Relaxed structures: C14H8Se2

Biaxial strain was applied to C14H8Se2 in the (100) plane. Positive strain is tensile. The atoms and the rest of the lattice relaxed, so that the only stress is the imposed one.

C14H8Se2 (P21/c), -1% biaxial strain in the (100) plane, relaxed in r2SCAN+D3(BJ):
{"group": "P2_1/c", "cell": {"a": 11.818, "b": 5.935, "c": 8.086, "beta": 107.4}, "sites": [["C", "4e", 0.027, 0.5913, 0.9753], ["C", "4e", 0.1535, 0.5885, 0.0232], ["C", "4e", 0.2017, 0.1075, 0.6184], ["C", "4e", 0.2312, 0.7437, 0.984], ["C", "4e", 0.323, 0.1481, 0.6734], ["C", "4e", 0.3521, 0.7019, 0.0374], ["C", "4e", 0.3978, 0.5072, 0.1315], ["H", "4e", 0.1964, 0.6056, 0.4109], ["H", "4e", 0.3577, 0.2011, 0.2462], ["H", "4e", 0.4115, 0.6791, 0.5045], ["H", "4e", 0.4922, 0.0255, 0.6711], ["Se", "4e", 0.0842, 0.1997, 0.1531]]}

C14H8Se2 (P21/c), -1% biaxial strain in the (100) plane, relaxed in rVV10:
{"group": "P2_1/c", "cell": {"a": 11.875, "b": 5.973, "c": 8.001, "beta": 107.77}, "sites": [["C", "4e", 0.0273, 0.5915, 0.9762], ["C", "4e", 0.154, 0.5889, 0.0244], ["C", "4e", 0.2032, 0.1079, 0.6194], ["C", "4e", 0.2313, 0.7455, 0.9852], ["C", "4e", 0.3249, 0.148, 0.6744], ["C", "4e", 0.3526, 0.7042, 0.0382], ["C", "4e", 0.3994, 0.5086, 0.1324], ["H", "4e", 0.1958, 0.603, 0.412], ["H", "4e", 0.3605, 0.2004, 0.2471], ["H", "4e", 0.4116, 0.6759, 0.5047], ["H", "4e", 0.4942, 0.0237, 0.6719], ["Se", "4e", 0.0853, 0.195, 0.1528]]}

C14H8Se2 (P21/c), -1% biaxial strain in the (100) plane, relaxed in HSE06+D3(BJ):
{"group": "P2_1/c", "cell": {"a": 11.836, "b": 5.924, "c": 8.037, "beta": 107.1}, "sites": [["C", "4e", 0.0267, 0.5912, 0.975], ["C", "4e", 0.1529, 0.5878, 0.0225], ["C", "4e", 0.2003, 0.1081, 0.6173], ["C", "4e", 0.2302, 0.7432, 0.9833], ["C", "4e", 0.3211, 0.1483, 0.6725], ["C", "4e", 0.3503, 0.7019, 0.0368], ["C", "4e", 0.3957, 0.5073, 0.131], ["H", "4e", 0.1958, 0.6059, 0.4101], ["H", "4e", 0.3557, 0.2008, 0.2455], ["H", "4e", 0.4096, 0.6788, 0.5038], ["H", "4e", 0.4898, 0.0246, 0.671], ["Se", "4e", 0.0835, 0.1994, 0.152]]}

C14H8Se2 (P21/c), +1% biaxial strain in the (100) plane, relaxed in r2SCAN+D3(BJ):
{"group": "P2_1/c", "cell": {"a": 11.818, "b": 6.055, "c": 8.249, "beta": 108.45}, "sites": [["C", "4e", 0.0268, 0.5887, 0.975], ["C", "4e", 0.154, 0.5857, 0.0231], ["C", "4e", 0.2031, 0.1053, 0.6189], ["C", "4e", 0.2313, 0.7372, 0.984], ["C", "4e", 0.3251, 0.1448, 0.674], ["C", "4e", 0.3528, 0.6963, 0.0376], ["C", "4e", 0.3996, 0.5063, 0.132], ["H", "4e", 0.1955, 0.6159, 0.4106], ["H", "4e", 0.3608, 0.2083, 0.2471], ["H", "4e", 0.4121, 0.6878, 0.5049], ["H", "4e", 0.4945, 0.026, 0.6716], ["Se", "4e", 0.0857, 0.2068, 0.1538]]}

C14H8Se2 (P21/c), +1% biaxial strain in the (100) plane, relaxed in rVV10:
{"group": "P2_1/c", "cell": {"a": 11.867, "b": 6.094, "c": 8.163, "beta": 108.8}, "sites": [["C", "4e", 0.0271, 0.5889, 0.9757], ["C", "4e", 0.1546, 0.5861, 0.0243], ["C", "4e", 0.2047, 0.1055, 0.6203], ["C", "4e", 0.2315, 0.7387, 0.9849], ["C", "4e", 0.3272, 0.1445, 0.6756], ["C", "4e", 0.3537, 0.6983, 0.0383], ["C", "4e", 0.4014, 0.5077, 0.1332], ["H", "4e", 0.1951, 0.6137, 0.4112], ["H", "4e", 0.3638, 0.208, 0.2489], ["H", "4e", 0.4125, 0.6852, 0.5047], ["H", "4e", 0.4968, 0.0242, 0.6731], ["Se", "4e", 0.0866, 0.2022, 0.1539]]}

C14H8Se2 (P21/c), +1% biaxial strain in the (100) plane, relaxed in HSE06+D3(BJ):
{"group": "P2_1/c", "cell": {"a": 11.832, "b": 6.044, "c": 8.199, "beta": 108.09}, "sites": [["C", "4e", 0.0265, 0.5887, 0.9747], ["C", "4e", 0.1534, 0.5851, 0.0224], ["C", "4e", 0.2017, 0.1058, 0.6179], ["C", "4e", 0.2304, 0.7367, 0.9833], ["C", "4e", 0.3232, 0.1448, 0.6732], ["C", "4e", 0.3512, 0.6963, 0.037], ["C", "4e", 0.3974, 0.5066, 0.1315], ["H", "4e", 0.1951, 0.6161, 0.4098], ["H", "4e", 0.3587, 0.2082, 0.2464], ["H", "4e", 0.4103, 0.6875, 0.504], ["H", "4e", 0.4921, 0.0249, 0.6717], ["Se", "4e", 0.0849, 0.2066, 0.1527]]}

C14H8Se2 (P21/c), +2% biaxial strain in the (100) plane, relaxed in r2SCAN+D3(BJ):
{"group": "P2_1/c", "cell": {"a": 11.837, "b": 6.114, "c": 8.33, "beta": 109.16}, "sites": [["C", "4e", 0.0266, 0.5874, 0.9746], ["C", "4e", 0.1539, 0.5843, 0.0226], ["C", "4e", 0.2039, 0.104, 0.619], ["C", "4e", 0.2306, 0.7337, 0.9829], ["C", "4e", 0.3262, 0.1429, 0.6739], ["C", "4e", 0.3525, 0.6934, 0.0364], ["C", "4e", 0.4001, 0.506, 0.1312], ["H", "4e", 0.1941, 0.6213, 0.4092], ["H", "4e", 0.3626, 0.2123, 0.2474], ["H", "4e", 0.4113, 0.6923, 0.5032], ["H", "4e", 0.4952, 0.026, 0.6708], ["Se", "4e", 0.0869, 0.2107, 0.1546]]}

C14H8Se2 (P21/c), +2% biaxial strain in the (100) plane, relaxed in rVV10:
{"group": "P2_1/c", "cell": {"a": 11.87, "b": 6.154, "c": 8.244, "beta": 109.39}, "sites": [["C", "4e", 0.027, 0.5877, 0.9755], ["C", "4e", 0.1548, 0.5847, 0.0241], ["C", "4e", 0.2055, 0.1045, 0.6204], ["C", "4e", 0.2314, 0.7354, 0.9845], ["C", "4e", 0.3284, 0.143, 0.6757], ["C", "4e", 0.3539, 0.6954, 0.0379], ["C", "4e", 0.4023, 0.5072, 0.133], ["H", "4e", 0.1945, 0.6188, 0.4107], ["H", "4e", 0.3655, 0.2114, 0.2492], ["H", "4e", 0.4125, 0.6896, 0.5043], ["H", "4e", 0.4979, 0.0245, 0.6729], ["Se", "4e", 0.0875, 0.2057, 0.1544]]}

C14H8Se2 (P21/c), +2% biaxial strain in the (100) plane, relaxed in HSE06+D3(BJ):
{"group": "P2_1/c", "cell": {"a": 11.853, "b": 6.104, "c": 8.28, "beta": 108.81}, "sites": [["C", "4e", 0.0262, 0.5874, 0.9743], ["C", "4e", 0.1533, 0.5838, 0.0219], ["C", "4e", 0.2024, 0.1045, 0.6179], ["C", "4e", 0.2297, 0.7334, 0.9823], ["C", "4e", 0.3242, 0.143, 0.673], ["C", "4e", 0.3508, 0.6935, 0.0358], ["C", "4e", 0.3979, 0.5063, 0.1307], ["H", "4e", 0.1937, 0.6214, 0.4085], ["H", "4e", 0.3604, 0.212, 0.2466], ["H", "4e", 0.4095, 0.692, 0.5025], ["H", "4e", 0.4928, 0.025, 0.6708], ["Se", "4e", 0.086, 0.2103, 0.1533]]}

C14H8Se2 (P21/c), +2% biaxial strain in the (100) plane, other dimensions held, relaxed in r2SCAN+D3(BJ):
{"group": "P2_1/c", "cell": {"a": 11.858, "b": 6.114, "c": 8.332, "beta": 108.2}, "sites": [["C", "4e", 0.0269, 0.5873, 0.9747], ["C", "4e", 0.1534, 0.5838, 0.0223], ["C", "4e", 0.2021, 0.1045, 0.6182], ["C", "4e", 0.2307, 0.7333, 0.9831], ["C", "4e", 0.3235, 0.1433, 0.6735], ["C", "4e", 0.3517, 0.6933, 0.0371], ["C", "4e", 0.398, 0.506, 0.1317], ["H", "4e", 0.1953, 0.6219, 0.4095], ["H", "4e", 0.359, 0.2119, 0.2467], ["H", "4e", 0.4109, 0.6923, 0.5045], ["H", "4e", 0.4926, 0.0254, 0.6718], ["Se", "4e", 0.0847, 0.2104, 0.1536]]}

C14H8Se2 (P21/c), +2% biaxial strain in the (100) plane, other dimensions held, relaxed in rVV10:
{"group": "P2_1/c", "cell": {"a": 11.924, "b": 6.154, "c": 8.244, "beta": 108.91}, "sites": [["C", "4e", 0.0272, 0.5877, 0.9759], ["C", "4e", 0.1542, 0.5838, 0.0244], ["C", "4e", 0.2038, 0.1062, 0.6196], ["C", "4e", 0.2311, 0.7345, 0.9858], ["C", "4e", 0.3257, 0.1456, 0.6747], ["C", "4e", 0.3527, 0.6938, 0.0393], ["C", "4e", 0.3999, 0.5048, 0.1333], ["H", "4e", 0.1952, 0.6192, 0.4127], ["H", "4e", 0.3619, 0.2079, 0.2472], ["H", "4e", 0.4115, 0.691, 0.5067], ["H", "4e", 0.4949, 0.0271, 0.6732], ["Se", "4e", 0.0856, 0.2045, 0.1528]]}

C14H8Se2 (P21/c), +2% biaxial strain in the (100) plane, other dimensions held, relaxed in HSE06+D3(BJ):
{"group": "P2_1/c", "cell": {"a": 11.879, "b": 6.104, "c": 8.281, "beta": 107.96}, "sites": [["C", "4e", 0.0265, 0.5874, 0.9745], ["C", "4e", 0.1528, 0.5835, 0.0219], ["C", "4e", 0.2007, 0.105, 0.6171], ["C", "4e", 0.2296, 0.7334, 0.983], ["C", "4e", 0.3217, 0.1434, 0.6724], ["C", "4e", 0.3499, 0.6938, 0.0368], ["C", "4e", 0.3958, 0.5064, 0.1311], ["H", "4e", 0.1946, 0.6213, 0.4097], ["H", "4e", 0.357, 0.2113, 0.2454], ["H", "4e", 0.4089, 0.6913, 0.5043], ["H", "4e", 0.4901, 0.0243, 0.6716], ["Se", "4e", 0.0841, 0.2098, 0.1521]]}
